Relaxed structures: Sn2Ge3Si3

The amount of As in Sn2Ge3Si3 was varied, by putting it in place of one Si atom (next to 1 Ge and 3 Si) in cells of 32 and 16 atoms. In each cell the atoms and the lattice relaxed.

As substituting for Si (next to 1 Ge and 3 Si) in Sn2Ge3Si3 (P3m1), 8.33% As, spin-polarized, relaxed in PBEsol (GPAW):
{"group": "P3m1", "cell": {"a": 8.245, "c": 13.39}, "sites": [["As", "1a", 0, 0, 0.6431], ["Ge", "1a", 0, 0, 0.8291], ["Ge", "1b", "1/3", "2/3", 0.0986], ["Ge", "1c", "2/3", "1/3", 0.1537], ["Ge", "3d", 0.0006, 0.5003, 0.8272], ["Ge", "3d", 0.1666, 0.3331, 0.1552], ["Ge", "3d", 0.3322, 0.1661, 0.0981], ["Si", "1b", "1/3", "2/3", 0.4227], ["Si", "1b", "1/3", "2/3", 0.5978], ["Si", "3d", 0.0003, 0.5001, 0.6472], ["Si", "3d", 0.3335, 0.1667, 0.4217], ["Si", "3d", 0.3472, 0.1736, 0.596], ["Sn", "1b", "1/3", "2/3", 0.902], ["Sn", "1c", "2/3", "1/3", 0.3527], ["Sn", "3d", 0.1669, 0.3338, 0.3535], ["Sn", "3d", 0.335, 0.1675, 0.9012]]}

As substituting for Si (next to 1 Ge and 3 Si) in Sn2Ge3Si3 (P3m1), 16.7% As, relaxed in PBEsol (GPAW):
16
Lattice="2.0719 -3.5887 0 -4.1439 0 0 0 0 -26.7075" pbc="T T T"
Sn 0 0 -25.396
Ge -2.072 -1.196 -24.401
Si -2.072 -1.196 -21.976
Si 0 0 -21.317
Si 0 0 -18.973
Sn 0 -2.392 -18.062
Ge 0 -2.392 -15.4
Ge 0 0 -14.647
Sn 0 0 -12.005
Ge -2.072 -1.196 -11.068
As -2.072 -1.196 -8.602
Si 0 0 -7.992
Si 0 0 -5.66
Sn 0 -2.392 -4.751
Ge 0 -2.392 -2.084
Ge 0 0 -1.325
